Relaxed structures: NiBiTe

In NiBiTe, one Bi atom in 9 was replaced by P, In or Sb. All runs used one cell of 27 atoms, in which the atoms and the lattice relaxed.

NiBiTe (P3m1), relaxed in r2SCAN (our DFT code):
{"group": "P3m1", "cell": {"a": 3.93, "c": 5.447}, "sites": [["Bi", "1a", 0, 0, 0.9952], ["Ni", "1c", "2/3", "1/3", 0.7368], ["Te", "1b", "1/3", "2/3", 0.5268]]}

NiBiTe (P3m1), relaxed in HSE06 (our DFT code):
{"group": "P3m1", "cell": {"a": 3.933, "c": 5.333}, "sites": [["Bi", "1a", 0, 0, 0.0043], ["Ni", "1b", "1/3", "2/3", 0.2637], ["Te", "1c", "2/3", "1/3", 0.4732]]}

NiBiTe (P3m1), relaxed in rev-vdW-DF2 (CP2K):
{"group": "P3m1", "cell": {"a": 3.963, "c": 5.497}, "sites": [["Bi", "1a", 0, 0, 0.0049], ["Ni", "1c", "2/3", "1/3", 0.7355], ["Te", "1b", "1/3", "2/3", 0.5184]]}

P substituting for Bi in NiBiTe (P3m1), 1 in 9, relaxed in r2SCAN (our DFT code):
{"group": "R3m", "cell": {"a": 11.703, "c": 16.422}, "sites": [["Bi", "3a", 0, 0, 0.3357], ["Bi", "3a", 0, 0, 0.6643], ["Bi", "18c", 0.0054, 0.3377, 0.6666], ["Ni", "9b", 0.1028, 0.2056, 0.914], ["Ni", "9b", 0.1097, 0.5548, 0.917], ["Ni", "9b", 0.1099, 0.5549, 0.2454], ["P", "3a", 0, 0, 0.9624], ["Te", "9b", 0.2199, 0.4399, 0.8488], ["Te", "9b", 0.2202, 0.4404, 0.503], ["Te", "9b", 0.2215, 0.4429, 0.1765]]}

P substituting for Bi in NiBiTe (P3m1), 1 in 9, relaxed in PBEsol (our DFT code):
{"group": "R3m", "cell": {"a": 11.596, "c": 15.819}, "sites": [["Bi", "3a", 0, 0, 0.3382], ["Bi", "3a", 0, 0, 0.6686], ["Bi", "18c", 0.0043, 0.3371, 0.6704], ["Ni", "9b", 0.1032, 0.2064, 0.9146], ["Ni", "9b", 0.1101, 0.5551, 0.9151], ["Ni", "9b", 0.1103, 0.5551, 0.2453], ["P", "3a", 0, 0, 0.966], ["Te", "9b", 0.2196, 0.4392, 0.8444], ["Te", "9b", 0.2203, 0.4406, 0.501], ["Te", "9b", 0.2216, 0.4432, 0.1732]]}

P substituting for Bi in NiBiTe (P3m1), 1 in 9, relaxed in HSE06 (our DFT code):
{"group": "R3m", "cell": {"a": 11.708, "c": 16.113}, "sites": [["Bi", "3a", 0, 0, 0.3361], ["Bi", "3a", 0, 0, 0.6649], ["Bi", "18c", 0.005, 0.3372, 0.6667], ["Ni", "9b", 0.1031, 0.2062, 0.9132], ["Ni", "9b", 0.1099, 0.555, 0.9168], ["Ni", "9b", 0.1105, 0.5552, 0.2456], ["P", "3a", 0, 0, 0.962], ["Te", "9b", 0.2197, 0.4394, 0.8488], ["Te", "9b", 0.2201, 0.4403, 0.5036], ["Te", "9b", 0.2215, 0.4429, 0.1764]]}

P substituting for Bi in NiBiTe (P3m1), 1 in 9, relaxed in rev-vdW-DF2 (CP2K):
{"group": "R3m", "cell": {"a": 11.785, "c": 16.581}, "sites": [["Bi", "3a", 0, 0, 0.3389], ["Bi", "3a", 0, 0, 0.6667], ["Bi", "18c", 0.0064, 0.3385, 0.6697], ["Ni", "9b", 0.1021, 0.2042, 0.9146], ["Ni", "9b", 0.1094, 0.5547, 0.9175], ["Ni", "9b", 0.1096, 0.5548, 0.2446], ["P", "3a", 0, 0, 0.9659], ["Te", "9b", 0.2199, 0.4399, 0.8457], ["Te", "9b", 0.2202, 0.4405, 0.4996], ["Te", "9b", 0.2212, 0.4425, 0.1735]]}

In substituting for Bi in NiBiTe (P3m1), 1 in 9, relaxed in r2SCAN (our DFT code):
{"group": "R3m", "cell": {"a": 11.778, "c": 16.27}, "sites": [["Bi", "3a", 0, 0, 0.3324], ["Bi", "3a", 0, 0, 0.6656], ["Bi", "18c", 0, 0.3342, 0.6653], ["In", "3a", 0, 0, 0.9987], ["Ni", "9b", 0.1071, 0.5536, 0.5785], ["Ni", "9b", 0.1108, 0.2216, 0.245], ["Ni", "9b", 0.111, 0.5555, 0.2456], ["Te", "9b", 0.2189, 0.1094, 0.174], ["Te", "9b", 0.2199, 0.1099, 0.844], ["Te", "9b", 0.2221, 0.4443, 0.1755]]}

In substituting for Bi in NiBiTe (P3m1), 1 in 9, relaxed in PBEsol (our DFT code):
{"group": "R3m", "cell": {"a": 11.66, "c": 15.745}, "sites": [["Bi", "3a", 0, 0, 0.3361], ["Bi", "3a", 0, 0, 0.6688], ["Bi", "18c", 0.0003, 0.3345, 0.6687], ["In", "3a", 0, 0, 0.0022], ["Ni", "9b", 0.1081, 0.5541, 0.5776], ["Ni", "9b", 0.1109, 0.5554, 0.2449], ["Ni", "9b", 0.1109, 0.2218, 0.2451], ["Te", "9b", 0.2187, 0.1093, 0.1713], ["Te", "9b", 0.2201, 0.11, 0.8407], ["Te", "9b", 0.2221, 0.4441, 0.1728]]}

In substituting for Bi in NiBiTe (P3m1), 1 in 9, relaxed in HSE06 (our DFT code):
{"group": "R3m", "cell": {"a": 11.773, "c": 15.977}, "sites": [["Bi", "3a", 0, 0, 0.3337], ["Bi", "3a", 0, 0, 0.6652], ["Bi", "18c", 0.0004, 0.3342, 0.6653], ["In", "3a", 0, 0, 0], ["Ni", "9b", 0.1076, 0.5538, 0.5783], ["Ni", "9b", 0.1108, 0.5554, 0.2449], ["Ni", "9b", 0.1108, 0.2216, 0.2456], ["Te", "9b", 0.2182, 0.1091, 0.1745], ["Te", "9b", 0.2196, 0.1098, 0.8433], ["Te", "9b", 0.2219, 0.4438, 0.1752]]}

In substituting for Bi in NiBiTe (P3m1), 1 in 9, relaxed in rev-vdW-DF2 (CP2K):
{"group": "R3m", "cell": {"a": 11.868, "c": 16.456}, "sites": [["Bi", "3a", 0, 0, 0.3349], ["Bi", "3a", 0, 0, 0.6685], ["Bi", "18c", 0.0002, 0.3345, 0.6683], ["In", "3a", 0, 0, 0.0021], ["Ni", "9b", 0.1096, 0.5548, 0.5788], ["Ni", "9b", 0.1109, 0.5555, 0.2452], ["Ni", "9b", 0.111, 0.222, 0.2447], ["Te", "9b", 0.2196, 0.1098, 0.1715], ["Te", "9b", 0.2199, 0.1099, 0.841], ["Te", "9b", 0.2222, 0.1111, 0.506]]}

Sb substituting for Bi in NiBiTe (P3m1), 1 in 9, relaxed in r2SCAN (our DFT code):
{"group": "R3m", "cell": {"a": 11.773, "c": 16.319}, "sites": [["Bi", "3a", 0, 0, 0.332], ["Bi", "3a", 0, 0, 0.6652], ["Bi", "18c", 0.0007, 0.3339, 0.6656], ["Ni", "9b", 0.1096, 0.2191, 0.9133], ["Ni", "9b", 0.1108, 0.5554, 0.2457], ["Ni", "9b", 0.1109, 0.5554, 0.9128], ["Sb", "3a", 0, 0, 0.9906], ["Te", "9b", 0.2216, 0.4433, 0.8431], ["Te", "9b", 0.2218, 0.4436, 0.5079], ["Te", "9b", 0.2221, 0.4443, 0.1757]]}

Sb substituting for Bi in NiBiTe (P3m1), 1 in 9, relaxed in PBEsol (our DFT code):
{"group": "R3m", "cell": {"a": 11.655, "c": 15.734}, "sites": [["Bi", "3a", 0, 0, 0.3353], ["Bi", "3a", 0, 0, 0.6691], ["Bi", "18c", 0.0003, 0.3337, 0.6693], ["Ni", "9b", 0.1095, 0.2191, 0.9133], ["Ni", "9b", 0.111, 0.5555, 0.9116], ["Ni", "9b", 0.111, 0.5555, 0.2451], ["Sb", "3a", 0, 0, 0.996], ["Te", "9b", 0.2216, 0.4432, 0.8393], ["Te", "9b", 0.222, 0.4439, 0.5052], ["Te", "9b", 0.2222, 0.4444, 0.1723]]}

Sb substituting for Bi in NiBiTe (P3m1), 1 in 9, relaxed in HSE06 (our DFT code):
{"group": "R3m", "cell": {"a": 11.79, "c": 15.965}, "sites": [["Bi", "3a", 0, 0, 0.3321], ["Bi", "3a", 0, 0, 0.6653], ["Bi", "18c", 0.0005, 0.3338, 0.6657], ["Ni", "9b", 0.1096, 0.2192, 0.9131], ["Ni", "9b", 0.1109, 0.5555, 0.2456], ["Ni", "9b", 0.111, 0.5555, 0.9125], ["Sb", "3a", 0, 0, 0.9907], ["Te", "9b", 0.2216, 0.4432, 0.8431], ["Te", "9b", 0.2219, 0.4437, 0.508], ["Te", "9b", 0.2221, 0.4442, 0.1757]]}

Sb substituting for Bi in NiBiTe (P3m1), 1 in 9, relaxed in rev-vdW-DF2 (CP2K):
{"group": "R3m", "cell": {"a": 11.87, "c": 16.452}, "sites": [["Bi", "3a", 0, 0, 0.3343], ["Bi", "3a", 0, 0, 0.6682], ["Bi", "18c", 0.0006, 0.3337, 0.6686], ["Ni", "9b", 0.1088, 0.2175, 0.9141], ["Ni", "9b", 0.1105, 0.5552, 0.9116], ["Ni", "9b", 0.1108, 0.5554, 0.2451], ["Sb", "3a", 0, 0, 0.9964], ["Te", "9b", 0.2212, 0.4423, 0.8401], ["Te", "9b", 0.222, 0.111, 0.5056], ["Te", "9b", 0.2221, 0.4441, 0.5054]]}
